Monoclinic In2Ga2S3Se3 from first principles

The starting structure is that of In2S3 (R-3c), with 1/2 of the In replaced by Ga and 1/2 of the S replaced by Se in one ordered arrangement.

Our DFT code relaxed the cell in PBEsol, with our DFT code's soft PAW datasets, plane waves to 420 eV, Gaussian smearing of 0.1 eV. That geometry also served for mBEEF (VASP) and r2SCAN (GPAW). A copy was also relaxed with the machine-learned potential PET-OMAD-S.

Computing times, on virtual CPUs of a shared AMD EPYC server
Method | k-points | One run
PBEsol (our DFT code) | 6×6×5 | 1.7 min on 1 CPU
mBEEF (VASP) | 6×6×5 | not given
r2SCAN (GPAW) | 6×6×5 | not given
HSE06 (our DFT code) | 6×6×5 | 1.7 min on 6 CPUs
PET-OMAD-S | n/a | under 1 s on 1 CPU
One run is the wall time to compute the 10-atom cell from scratch, at fixed geometry with those k-points, plus any analysis of its bands, orbitals and charges, which differs between methods.

The formation energy's elemental references include the S8 molecule. mBEEF is a meta-GGA that was fitted to molecules, solids and adsorption together. mBEEF typically makes a semiconductor's gap 0.5 eV too narrow. The density of states is a broadened average over interpolated bands, and can be 20% or more from the value at the Fermi level itself.

Property | Method and value
Band gap (eV) | PBEsol gives 0.00, mBEEF gives 0.25, r2SCAN gives 0.24
Formation energy (eV/atom) | PBEsol gives −0.495, PET-OMAD-S gives −0.480
Volume per atom (Å³) | PBEsol gives 21.62, PET-OMAD-S gives 21.65
Bulk modulus (GPa) | PBEsol gives 75, PET-OMAD-S gives 73
Density of states at E_F (states/eV per atom) | PBEsol gives 0.11
Shear modulus (GPa) | PBEsol gives 21, PET-OMAD-S gives 20

It has no band gap in PBEsol, and the states at the Fermi level are mainly Se p and S p.

At 0 K, PBEsol finds no imaginary vibration at the zone centre.

The crystal is monoclinic (C2). Its primitive cell in extended XYZ format, in Å:
10
Lattice="5.6603 -3.2682 -0.0052 5.6603 3.2682 -0.0052 -3.779 0 5.847" pbc="T T T"
S -0.304 0.685 2.927
S 7.845 0.685 2.909
S 5.66 -0.41 -0.005
Ga 3.602 -1.625 4.731
Ga 3.94 -1.625 1.106
Se 3.771 0.23 2.918
Se -1.956 -0.646 5.796
Se 9.498 -0.646 0.04
In 1.775 1.676 3.978
In 5.767 1.676 1.859